Relaxed structures: RuNiCu5Al

Hydrostatic pressure was applied to RuNiCu5Al. The atoms and the lattice relaxed at each pressure.

RuNiCu5Al (Pmm2), relaxed in optPBE-vdW (VASP):
{"group": "Pmm2", "cell": {"a": 4.226, "b": 5.242, "c": 4.522}, "sites": [["Al", "1d", 0.5, 0.5, 0.3381], ["Cu", "1c", 0.5, 0, 0.3422], ["Cu", "2g", 0, 0.2409, 0.1593], ["Cu", "2h", 0.5, 0.2413, 0.8394], ["Ni", "1a", 0, 0, 0.6661], ["Ru", "1b", 0, 0.5, 0.6563]]}

RuNiCu5Al (Pmm2), at 2 GPa, relaxed in r2SCAN (VASP):
{"group": "Pmm2", "cell": {"a": 4.151, "b": 5.141, "c": 4.43}, "sites": [["Al", "1d", 0.5, 0.5, 0.3333], ["Cu", "1c", 0.5, 0, 0.3415], ["Cu", "2g", 0, 0.2399, 0.161], ["Cu", "2h", 0.5, 0.2403, 0.838], ["Ni", "1a", 0, 0, 0.6672], ["Ru", "1b", 0, 0.5, 0.66]]}

RuNiCu5Al (Pmm2), at 2 GPa, relaxed in PBEsol (VASP):
{"group": "Pmm2", "cell": {"a": 4.135, "b": 5.146, "c": 4.397}, "sites": [["Al", "1d", 0.5, 0.5, 0.3315], ["Cu", "1c", 0.5, 0, 0.3395], ["Cu", "2g", 0, 0.2394, 0.1628], ["Cu", "2h", 0.5, 0.2398, 0.8359], ["Ni", "1a", 0, 0, 0.6682], ["Ru", "1b", 0, 0.5, 0.6634]]}

RuNiCu5Al (Pmm2), at 2 GPa, relaxed in optPBE-vdW (VASP):
{"group": "Pmm2", "cell": {"a": 4.208, "b": 5.221, "c": 4.5}, "sites": [["Al", "1d", 0.5, 0.5, 0.337], ["Cu", "1c", 0.5, 0, 0.3421], ["Cu", "2g", 0, 0.2407, 0.1596], ["Cu", "2h", 0.5, 0.2412, 0.8393], ["Ni", "1a", 0, 0, 0.6662], ["Ru", "1b", 0, 0.5, 0.6569]]}

RuNiCu5Al (Pmm2), at 4 GPa, relaxed in r2SCAN (VASP):
{"group": "Pmm2", "cell": {"a": 4.137, "b": 5.123, "c": 4.415}, "sites": [["Al", "1d", 0.5, 0.5, 0.3326], ["Cu", "1c", 0.5, 0, 0.3416], ["Cu", "2g", 0, 0.2398, 0.1611], ["Cu", "2h", 0.5, 0.2403, 0.8381], ["Ni", "1a", 0, 0, 0.6672], ["Ru", "1b", 0, 0.5, 0.6603]]}

RuNiCu5Al (Pmm2), at 4 GPa, relaxed in PBEsol (VASP):
{"group": "Pmm2", "cell": {"a": 4.121, "b": 5.129, "c": 4.382}, "sites": [["Al", "1d", 0.5, 0.5, 0.3308], ["Cu", "1c", 0.5, 0, 0.3394], ["Cu", "2g", 0, 0.2393, 0.163], ["Cu", "2h", 0.5, 0.2398, 0.8359], ["Ni", "1a", 0, 0, 0.6682], ["Ru", "1b", 0, 0.5, 0.6637]]}

RuNiCu5Al (Pmm2), at 4 GPa, relaxed in optPBE-vdW (VASP):
{"group": "Pmm2", "cell": {"a": 4.192, "b": 5.202, "c": 4.48}, "sites": [["Al", "1d", 0.5, 0.5, 0.3359], ["Cu", "1c", 0.5, 0, 0.342], ["Cu", "2g", 0, 0.2406, 0.16], ["Cu", "2h", 0.5, 0.2411, 0.8392], ["Ni", "1a", 0, 0, 0.6663], ["Ru", "1b", 0, 0.5, 0.6575]]}

RuNiCu5Al (Pmm2), at 8 GPa, relaxed in r2SCAN (VASP):
{"group": "Pmm2", "cell": {"a": 4.11, "b": 5.09, "c": 4.386}, "sites": [["Al", "1d", 0.5, 0.5, 0.3315], ["Cu", "1c", 0.5, 0, 0.3418], ["Cu", "2g", 0, 0.2396, 0.1611], ["Cu", "2h", 0.5, 0.2402, 0.8384], ["Ni", "1a", 0, 0, 0.667], ["Ru", "1b", 0, 0.5, 0.6606]]}

RuNiCu5Al (Pmm2), at 8 GPa, relaxed in PBEsol (VASP):
{"group": "Pmm2", "cell": {"a": 4.095, "b": 5.098, "c": 4.353}, "sites": [["Al", "1d", 0.5, 0.5, 0.3294], ["Cu", "1c", 0.5, 0, 0.3393], ["Cu", "2g", 0, 0.2391, 0.1635], ["Cu", "2h", 0.5, 0.2398, 0.8358], ["Ni", "1a", 0, 0, 0.6684], ["Ru", "1b", 0, 0.5, 0.6643]]}

RuNiCu5Al (Pmm2), at 8 GPa, relaxed in optPBE-vdW (VASP):
{"group": "Pmm2", "cell": {"a": 4.161, "b": 5.164, "c": 4.445}, "sites": [["Al", "1d", 0.5, 0.5, 0.3342], ["Cu", "1c", 0.5, 0, 0.3417], ["Cu", "2g", 0, 0.2403, 0.1606], ["Cu", "2h", 0.5, 0.241, 0.839], ["Ni", "1a", 0, 0, 0.6665], ["Ru", "1b", 0, 0.5, 0.6584]]}
